Cubic GdLaPd4 from first principles

This crystal was derived from GdLaPt4 (F-43m; itself made from GdPt2 by substitution) by replacing Pt by Pd.

Method
Structure relaxed by PBEsol in the program VASP. Also run on that structure: r2SCAN (VASP). Relaxed separately: the machine-learned potential PET-OMat-S.

Computing times, on virtual CPUs of a shared server
Method | k-points | One run
PBEsol (VASP) | 9×9×9 | 2.8 min on 16 CPUs
r2SCAN (VASP) | 9×9×9 | 11 min on 4 CPUs
PET-OMat-S | n/a | under 1 s on 1 CPU
One run is the wall time to compute the 6-atom cell from scratch, at fixed geometry with those k-points, plus any analysis of its bands, orbitals and charges, which differs between methods.

The density of states is a broadened average over interpolated bands, and can be 20% or more from the value at the Fermi level itself. The orbitals' densities at the program's own Fermi level add up to more than the PBEsol density of states. Two such values in three are over 10% too low, and some by half. PBEsol: Without U the 4f levels lie too near the Fermi level. r2SCAN: Without U the 4f levels lie too near the Fermi level. The spins were started parallel, and another order may lie lower.

Structure
data_GdLaPd4
_symmetry_space_group_name_H-M 'F-43m'
_symmetry_Int_Tables_number 216
_cell_length_a 7.675
_cell_length_b 7.675
_cell_length_c 7.675
_cell_angle_alpha 90
_cell_angle_beta 90
_cell_angle_gamma 90
loop_
_atom_site_label
_atom_site_fract_x
_atom_site_fract_y
_atom_site_fract_z
La1 0 0 0
Gd1 0.25 0.25 0.75
Pd1 0.1246 0.1246 0.3754

Properties
Property | PBEsol | PET-OMat-S | r2SCAN
Formation energy (eV/atom) | −0.802 | −0.804 | n/a
Spin moment per atom (μB) | 1.17 | n/a | 1.19
Volume per atom (Å³) | 18.84 | 19.83 | n/a
Bulk modulus (GPa) | n/a | 112 | n/a
Density of states at E_F (states/eV per atom) | 0.46 | n/a | 0.33

It has no band gap in PBEsol, and the states at the Fermi level are mainly Gd f and Pd d.

Stability
At 0 K, PET-OMat-S finds no imaginary vibration in a supercell of 48 atoms.